Relaxed structures: NaFeO2

Biaxial strain was applied to NaFeO2 in the (001) plane. Positive strain is tensile. The atoms and the rest of the lattice relaxed, so that the only stress is the imposed one.

NaFeO2 (C2/m), -2% biaxial strain in the (001) plane, spin-polarized, relaxed in PBEsol (VASP) (doubtful):
{"group": "C2/m", "cell": {"a": 5.223, "b": 2.891, "c": 5.627, "beta": 108.49}, "sites": [["Fe", "2d", 0, 0.5, 0.5], ["Na", "2a", 0, 0, 0], ["O", "4i", 0.2266, 0, 0.7004]]}

NaFeO2 (C2/m), -1% biaxial strain in the (001) plane, spin-polarized, relaxed in PBEsol (VASP) (doubtful):
{"group": "C2/m", "cell": {"a": 5.276, "b": 2.921, "c": 5.609, "beta": 108.56}, "sites": [["Fe", "2d", 0, 0.5, 0.5], ["Na", "2a", 0, 0, 0], ["O", "4i", 0.2276, 0, 0.6998]]}

NaFeO2 (C2/m), +1% biaxial strain in the (001) plane, spin-polarized, relaxed in PBEsol (VASP) (doubtful):
{"group": "C2/m", "cell": {"a": 5.383, "b": 2.98, "c": 5.568, "beta": 109.28}, "sites": [["Fe", "2d", 0, 0.5, 0.5], ["Na", "2a", 0, 0, 0], ["O", "4i", 0.2267, 0, 0.6978]]}

NaFeO2 (C2/m), +2% biaxial strain in the (001) plane, spin-polarized, relaxed in PBEsol (VASP) (doubtful):
{"group": "C2/m", "cell": {"a": 5.436, "b": 3.009, "c": 5.548, "beta": 109.65}, "sites": [["Fe", "2d", 0, 0.5, 0.5], ["Na", "2a", 0, 0, 0], ["O", "4i", 0.226, 0, 0.6968]]}

NaFeO2 (C2/m), +2% biaxial strain in the (001) plane, other dimensions held, spin-polarized, relaxed in PBEsol (VASP) (doubtful):
{"group": "C2/m", "cell": {"a": 5.436, "b": 3.009, "c": 5.6, "beta": 109.24}, "sites": [["Fe", "2d", 0, 0.5, 0.5], ["Na", "2a", 0, 0, 0], ["O", "4i", 0.2253, 0, 0.6957]]}
